Relaxed structures: PbZrO3

In PbZrO3, a fraction x of the Pb atoms was replaced by Ba. Every composition used one cell of 10 atoms with 2 of these sites, and the atoms and the lattice relaxed.

BaPbZr2O6 (R3), relaxed in PBEsol (VASP):
{"group": "R3", "cell": {"a": 5.704, "c": 16.628}, "sites": [["Ba", "3a", 0, 0, 0.8714], ["O", "9b", 0.0134, 0.586, 0.928], ["O", "9b", 0.0609, 0.3467, 0.4042], ["Pb", "3a", 0, 0, 0.132], ["Zr", "3a", 0, 0, 0.3439], ["Zr", "3a", 0, 0, 0.6561]]}

BaPbZr2O6 (R3), relaxed in HSE06 (VASP):
{"group": "R3", "cell": {"a": 5.662, "c": 17.917}, "sites": [["Ba", "3a", 0, 0, 0.869], ["O", "9b", 0.0074, 0.6064, 0.9377], ["O", "9b", 0.0418, 0.3425, 0.3999], ["Pb", "3a", 0, 0, 0.1195], ["Zr", "3a", 0, 0, 0.3382], ["Zr", "3a", 0, 0, 0.6605]]}

BaZrO3 (R-3), relaxed in PBEsol (VASP):
{"group": "R-3", "cell": {"a": 5.735, "c": 16.86}, "sites": [["Ba", "6c", 0, 0, 0.1295], ["O", "18f", 0.0125, 0.5894, 0.9281], ["Zr", "6c", 0, 0, 0.3431]]}
